Computed properties of Ga2ScB2N5 (R3m)

This crystal was modelled from Ga2AlB2N5 (R3m; itself made from BN by substitution) by replacing Al by Sc.

We optimised the atoms and lattice with plane-wave r2SCAN in VASP, keeping the symmetry. We then ran the hybrid HSE06 (VASP) on the result. For comparison we relaxed it with PBEsol (VASP).

Computing times, on virtual CPUs of a shared AMD EPYC server
Method | k-points | One run
r2SCAN (VASP) | 9×9×9 | 3.7 min on 2 CPUs
PBEsol (VASP) | 9×9×9 | 4.5 min on 1 CPU
HSE06 (VASP) | 5×5×5 | 27 min on 16 CPUs
One run is the wall time to compute the 10-atom cell from scratch, at fixed geometry with those k-points, plus any analysis of its bands, orbitals and charges, which differs between methods.

A machine-learned potential finds that this structure, once disturbed, distorts and gains at least 219 meV per atom. Optical values are for the mean permittivity over polarisations, from direct transitions, broadened by 0.1 eV or more, and lack excitons, local fields and phonons. They have a k-mesh of their own (12×12×12), which can leave them a few per cent off. For HSE06 they come from the transitions of r2SCAN, all moved by the difference between the direct gaps, which can jump by a few tenths of an eV where that gap changes its k-point or its bands. The onset of absorption is not the band gap. In tests on known crystals, it was typically 23% too low in PBEsol and 8% too low in r2SCAN, but 9% too high with the hybrid HSE06. In tests on transparent crystals, the index at 589 nm was typically 11% too high in PBEsol and 6% too high in r2SCAN, and 3 or 4% off with the hybrid HSE06.

The crystal is trigonal (R3m). Its primitive cell in fractional coordinates:
a, b, c = 3.012, 3.012, 12.563 Å; α, β, γ = 90°, 96.88°, 120°
B 0.2148 0.6074 0.8222
B 0.7999 0.4 0.1998
N 0.2952 0.6476 0.9428
N 0.5201 0.2601 0.7802
N 0.6887 0.8443 0.533
N 0.8803 0.4401 0.3204
N 0.1054 0.0527 0.1582
Sc 0.407 0.2035 0.6104
Ga 0.0017 0.0009 0.0026
Ga 0.5869 0.7935 0.3804

Sc has 4 N at 1.99 to 2.11 Å; Ga has 4 N at 1.89 to 1.94 Å; B has 4 N at 1.50 to 1.82 Å.

Property | r2SCAN | HSE06 | PBEsol
Band gap (eV) | 2.40 | 3.21 | 2.00
Formation energy (eV/atom) | −0.674 | n/a | −0.659
Volume per atom (Å³) | 9.77 | n/a | 9.65
Onset of strong absorption (10 per μm), in eV | 3.85 | 4.61 | 3.42
Reflectance at 589 nm (%) | 18.7 | 16.7 | 21.3
Refractive index at 589 nm | 2.52 | 2.38 | 2.72

In r2SCAN the gap is indirect; the valence edge is mainly N p; the conduction edge is mainly Sc d.

At 0 K, the machine-learned potential PET-MAD-S 1.6 finds it unstable, with imaginary vibration at the zone centre (down to 48i cm⁻¹).